Ti5Mo2 (I4/mmm)

The starting structure is a calculated one from the Alexandria database (agm005531189).

How was it computed?
r2SCAN: meta-GGA DFT (our DFT code), gave the structure
HSE06: hybrid DFT (our DFT code), relaxed for itself
PBEsol: plane-wave DFT (our DFT code), relaxed for itself

Computing times, on virtual CPUs of a shared AMD EPYC server
Method | k-points | One run
r2SCAN (our DFT code) | 11×11×11 | 85 s on 1 CPU
r2SCAN (VASP) | 11×11×11 | not given
PBEsol (our DFT code) | 11×11×11 | 56 s on 1 CPU
OFR2 (VASP) | 11×11×11 | not given
HISS (our DFT code) | 9×9×9 | 49 s on 12 CPUs
HSE06 (our DFT code) | 9×9×9 | 41 s on 12 CPUs
One run is the wall time to compute the 7-atom cell from scratch, at fixed geometry with those k-points, plus any analysis of its bands, orbitals and charges, which differs between methods.

A machine-learned potential finds that this structure, once disturbed, distorts and gains at least 11 meV per atom. HSE06 tends to make a metal's bands too wide and its moments too large, so a GGA is often nearer to measurement. The density of states is a broadened average over interpolated bands, and can be 20% or more from the value at the Fermi level itself.

What does the calculation predict?
Property | r2SCAN | HSE06 | PBEsol
Formation energy (eV/atom) | −0.001 | 0.036 | −0.011
Volume per atom (Å³) | 16.72 | 16.69 | 16.18
Density of states at E_F (states/eV per atom) | 1.50 | 1.01 | 1.67
Highest phonon at Γ (cm⁻¹) | n/a | n/a | 256

It has no band gap in r2SCAN, and the states at the Fermi level are mainly Ti d. It has none in HISS or HSE06 either. The machine-learned potential SevenNet-l3i5 disagrees on the highest TO phonon at Γ, giving 179 cm⁻¹.

What is known of its stability?
At 0 K, PBEsol finds no imaginary vibration at the zone centre, though the machine-learned potential SevenNet-l3i5 finds it unstable, with imaginary vibration in a supercell of 28 atoms (down to 37i cm⁻¹).

Where are the atoms?
The crystal is tetragonal (I4/mmm). Its primitive cell in extended XYZ format, in Å:
7
Lattice="0 -3.1086 0 -3.1086 0 0 1.5543 -1.5543 -12.1091" pbc="T T T"
Ti 0 0 0
Ti -1.554 -1.554 -8.437
Ti 0 -3.109 -3.672
Ti -1.554 -1.554 -1.842
Ti 0 -3.109 -10.267
Mo -1.554 -1.554 -5.3
Mo 0 -3.109 -6.809